Computed properties of In3Te4 (Fd-3m)

In3Te4 was built from Ga3Te4 (Fd-3m; itself made from In3S4 by substitution) by replacing Ga by In.

The geometry is from r2SCAN (VASP, 450 eV cutoff) under symmetry constraints. Values from PBE (GPAW), the machine-learned potential MACE-MPA-0 and PBE+D3 (VASP) follow a separate relaxation.

Computing times, on virtual CPUs of a shared server
Method | k-points | One run
r2SCAN (VASP) | 5×5×5 | not given
r2SCAN (GPAW) | 5×5×5 | 21 min on 8 CPUs
PBE (GPAW) | 5×5×5 | 3.2 min on 2 CPUs
PBE+D3 (VASP) | 5×5×5 | not given
r2SCAN+D4 (VASP) | 5×5×5 | not given
MACE-MPA-0 | n/a | under 1 s on 1 CPU
One run is the wall time to compute the 14-atom cell from scratch, at fixed geometry with those k-points, plus any analysis of its bands, orbitals and charges, which differs between methods.

The density of states is a broadened average over interpolated bands, and can be 20% or more from the value at the Fermi level itself.

The crystal is cubic, Fd-3m (No. 227, origin choice 1), with a = 12.455 Å. Its sites are In 8b (0, 0, 1/2), 16c (0.1250, 0.1250, 0.1250); Te 32e (0.1324, 0.1324, 0.3676).

Property | Method and value
Formation energy (eV/atom) | r2SCAN gives −0.360, PBE gives −0.242, MACE-MPA-0 gives −0.298, PBE+D3 gives −0.249
Volume per atom (Å³) | r2SCAN gives 34.51, PBE gives 35.25, MACE-MPA-0 gives 34.81, PBE+D3 gives 34.54
Bulk modulus (GPa) | MACE-MPA-0 gives 39
Density of states within 0.4 eV of E_F (states/eV per atom) | r2SCAN gives 0.32, PBE gives 0.34, PBE+D3 gives 0.33
Highest phonon at Γ (cm⁻¹) | MACE-MPA-0 gives 141

It has no band gap in r2SCAN, and the states at the Fermi level are mainly In s and Te p.

At 0 K, local-orbital PBE in the program CP2K finds no imaginary vibration at the zone centre.